Relaxed structures: RuFeP4

One point defect at a time was put into RuFeP4: Fe vacancy; Ru-on-Fe antisite; Ru vacancy. The perfect cell has 24 atoms. Its lattice was held, and the atoms relaxed.

A neutral Fe vacancy in RuFeP4 (P2/m), 24-atom cell, relaxed in r2SCAN:
{"group": "C2/m", "cell": {"a": 10.046, "b": 11.281, "c": 7.649, "beta": 131.01}, "sites": [["Fe", "2b", 0, 0.5, 0], ["Fe", "4g", 0, 0.2545, 0], ["P", "4i", 0.2266, 0.5, 0.6115], ["P", "4i", 0.239, 0, 0.6442], ["P", "8j", 0.0966, 0.1156, 0.8803], ["P", "8j", 0.1037, 0.3756, 0.8809], ["P", "8j", 0.2407, 0.2486, 0.6383], ["Ru", "4h", 0, 0.123, 0.5], ["Ru", "4h", 0, 0.3751, 0.5]]}

A neutral Fe vacancy in RuFeP4 (P2/m), 24-atom cell, relaxed in PBEsol:
{"group": "C2/m", "cell": {"a": 10.025, "b": 11.142, "c": 7.61, "beta": 131.19}, "sites": [["Fe", "2b", 0, 0.5, 0], ["Fe", "4g", 0, 0.2547, 0], ["P", "4i", 0.0943, 0.5, 0.3538], ["P", "4i", 0.113, 0, 0.382], ["P", "8j", 0.1014, 0.2513, 0.3596], ["P", "8j", 0.2155, 0.116, 0.1211], ["P", "8j", 0.2236, 0.3755, 0.1207], ["Ru", "4h", 0, 0.1249, 0.5], ["Ru", "4h", 0, 0.3769, 0.5]]}

A neutral Ru-on-Fe antisite in RuFeP4 (P2/m), 24-atom cell, relaxed in r2SCAN:
{"group": "C2/m", "cell": {"a": 10.046, "b": 11.281, "c": 7.649, "beta": 131.01}, "sites": [["Fe", "2b", 0, 0.5, 0], ["Fe", "4g", 0, 0.2511, 0], ["P", "4i", 0.2323, 0.5, 0.6238], ["P", "4i", 0.2387, 0, 0.6386], ["P", "8j", 0.1002, 0.3744, 0.8768], ["P", "8j", 0.1048, 0.1301, 0.8767], ["P", "8j", 0.2383, 0.2498, 0.6345], ["Ru", "2a", 0, 0, 0], ["Ru", "4h", 0, 0.1258, 0.5], ["Ru", "4h", 0, 0.3747, 0.5]]}

A neutral Ru-on-Fe antisite in RuFeP4 (P2/m), 24-atom cell, relaxed in PBEsol:
{"group": "C2/m", "cell": {"a": 10.025, "b": 11.142, "c": 7.61, "beta": 131.19}, "sites": [["Fe", "2b", 0, 0.5, 0], ["Fe", "4g", 0, 0.2513, 0], ["P", "4i", 0.0984, 0.5, 0.3582], ["P", "4i", 0.1088, 0, 0.3758], ["P", "8j", 0.1027, 0.2502, 0.3627], ["P", "8j", 0.2239, 0.3746, 0.125], ["P", "8j", 0.2288, 0.1304, 0.1246], ["Ru", "2a", 0, 0, 0], ["Ru", "4h", 0, 0.1253, 0.5], ["Ru", "4h", 0, 0.3743, 0.5]]}

A neutral Ru vacancy in RuFeP4 (P2/m), 24-atom cell, relaxed in r2SCAN:
{"group": "C2/m", "cell": {"a": 10.046, "b": 11.281, "c": 7.649, "beta": 131.01}, "sites": [["Fe", "4g", 0, 0.1248, 0], ["Fe", "4g", 0, 0.3787, 0], ["P", "4i", 0.0961, 0.5, 0.8743], ["P", "4i", 0.1103, 0, 0.9013], ["P", "8j", 0.0999, 0.2509, 0.8745], ["P", "8j", 0.2276, 0.106, 0.6291], ["P", "8j", 0.2367, 0.3741, 0.6301], ["Ru", "2d", 0, 0.5, 0.5], ["Ru", "4h", 0, 0.2499, 0.5]]}

A neutral Ru vacancy in RuFeP4 (P2/m), 24-atom cell, relaxed in PBEsol:
{"group": "C2/m", "cell": {"a": 10.025, "b": 11.142, "c": 7.61, "beta": 131.19}, "sites": [["Fe", "4g", 0, 0.1216, 0], ["Fe", "4g", 0, 0.3752, 0], ["P", "4i", 0.2129, 0.5, 0.1056], ["P", "4i", 0.2224, 0, 0.1272], ["P", "8j", 0.0967, 0.1072, 0.3681], ["P", "8j", 0.1058, 0.3738, 0.3674], ["P", "8j", 0.2254, 0.2493, 0.1267], ["Ru", "2d", 0, 0.5, 0.5], ["Ru", "4h", 0, 0.2497, 0.5]]}
